Relaxed structures: Sn3Ge3N8

A uniaxial stress strained Sn3Ge3N8 along [100]. Positive strain is tensile. Indices refer to the conventional cell of the ordered crystal (C2). The atoms and the rest of the lattice relaxed, so that the only stress is the imposed one.

Sn3Ge3N8 (C2), -0.5% uniaxial strain along [100], relaxed in r2SCAN (VASP):
{"group": "C2", "cell": {"a": 9.97, "b": 7.222, "c": 7.0, "beta": 133.74}, "sites": [["Ge", "2a", 0, 0.3933, 0], ["Ge", "4c", 0.2417, 0.7473, 0.107], ["N", "4c", 0.0302, 0.762, 0.7572], ["N", "4c", 0.032, 0.2519, 0.8068], ["N", "4c", 0.2222, 0.5305, 0.2326], ["N", "4c", 0.2475, 0.4613, 0.7411], ["Sn", "2b", 0, 0.5915, 0.5], ["Sn", "4c", 0.109, 0.0046, 0.3626]]}

Sn3Ge3N8 (C2), -0.5% uniaxial strain along [100], relaxed in PBE (GPAW):
{"group": "C2", "cell": {"a": 10.064, "b": 7.279, "c": 7.064, "beta": 133.79}, "sites": [["Ge", "2a", 0, 0.3932, 0], ["Ge", "4c", 0.2421, 0.7473, 0.1074], ["N", "4c", 0.0272, 0.76, 0.7561], ["N", "4c", 0.0292, 0.2532, 0.8013], ["N", "4c", 0.2248, 0.5283, 0.2343], ["N", "4c", 0.2492, 0.4649, 0.7448], ["Sn", "2b", 0, 0.5915, 0.5], ["Sn", "4c", 0.1089, 0.0041, 0.3621]]}

Sn3Ge3N8 (C2), +0.5% uniaxial strain along [100], relaxed in r2SCAN (VASP):
{"group": "C2", "cell": {"a": 10.07, "b": 7.169, "c": 7.025, "beta": 133.81}, "sites": [["Ge", "2a", 0, 0.3936, 0], ["Ge", "4c", 0.2423, 0.7471, 0.1066], ["N", "4c", 0.0317, 0.7629, 0.7582], ["N", "4c", 0.0333, 0.2514, 0.8086], ["N", "4c", 0.2207, 0.5306, 0.2326], ["N", "4c", 0.2456, 0.4609, 0.7377], ["Sn", "2b", 0, 0.5915, 0.5], ["Sn", "4c", 0.1109, 0.0045, 0.3638]]}

Sn3Ge3N8 (C2), +0.5% uniaxial strain along [100], relaxed in PBE (GPAW):
{"group": "C2", "cell": {"a": 10.165, "b": 7.226, "c": 7.091, "beta": 133.85}, "sites": [["Ge", "2a", 0, 0.3935, 0], ["Ge", "4c", 0.2427, 0.7471, 0.1071], ["N", "4c", 0.0288, 0.761, 0.7571], ["N", "4c", 0.0306, 0.2526, 0.8033], ["N", "4c", 0.2232, 0.5284, 0.2342], ["N", "4c", 0.2473, 0.4644, 0.7413], ["Sn", "2b", 0, 0.5916, 0.5], ["Sn", "4c", 0.1109, 0.004, 0.3633]]}

Sn3Ge3N8 (C2), +1% uniaxial strain along [100], relaxed in r2SCAN (VASP):
{"group": "C2", "cell": {"a": 10.12, "b": 7.144, "c": 7.039, "beta": 133.86}, "sites": [["Ge", "2a", 0, 0.3938, 0], ["Ge", "4c", 0.2427, 0.747, 0.1066], ["N", "4c", 0.0324, 0.7633, 0.7588], ["N", "4c", 0.034, 0.2512, 0.8094], ["N", "4c", 0.2201, 0.5306, 0.2327], ["N", "4c", 0.2447, 0.4607, 0.7361], ["Sn", "2b", 0, 0.5916, 0.5], ["Sn", "4c", 0.1117, 0.0045, 0.3642]]}

Sn3Ge3N8 (C2), +1% uniaxial strain along [100], relaxed in PBE (GPAW):
{"group": "C2", "cell": {"a": 10.216, "b": 7.202, "c": 7.105, "beta": 133.91}, "sites": [["Ge", "2a", 0, 0.3937, 0], ["Ge", "4c", 0.243, 0.7469, 0.107], ["N", "4c", 0.0295, 0.7614, 0.7576], ["N", "4c", 0.0313, 0.2524, 0.8042], ["N", "4c", 0.2226, 0.5284, 0.2343], ["N", "4c", 0.2464, 0.4643, 0.7397], ["Sn", "2b", 0, 0.5917, 0.5], ["Sn", "4c", 0.1118, 0.004, 0.3637]]}

Sn3Ge3N8 (C2), +1% uniaxial strain along [100], other dimensions held, relaxed in r2SCAN (VASP):
{"group": "C2", "cell": {"a": 10.12, "b": 7.196, "c": 7.045, "beta": 134.05}, "sites": [["Ge", "2a", 0, 0.3936, 0], ["Ge", "4c", 0.2431, 0.7471, 0.1079], ["N", "4c", 0.032, 0.7639, 0.7587], ["N", "4c", 0.0342, 0.2501, 0.8109], ["N", "4c", 0.2204, 0.5312, 0.2329], ["N", "4c", 0.244, 0.4598, 0.7351], ["Sn", "2b", 0, 0.5934, 0.5], ["Sn", "4c", 0.1112, 0.0044, 0.363]]}

Sn3Ge3N8 (C2), +1% uniaxial strain along [100], other dimensions held, relaxed in PBE (GPAW):
{"group": "C2", "cell": {"a": 10.216, "b": 7.253, "c": 7.113, "beta": 134.07}, "sites": [["Ge", "2a", 0, 0.3933, 0], ["Ge", "4c", 0.2435, 0.747, 0.1083], ["N", "4c", 0.0297, 0.7624, 0.7575], ["N", "4c", 0.0317, 0.2509, 0.8062], ["N", "4c", 0.2223, 0.5294, 0.2344], ["N", "4c", 0.2452, 0.463, 0.7379], ["Sn", "2b", 0, 0.5936, 0.5], ["Sn", "4c", 0.1114, 0.0039, 0.3629]]}
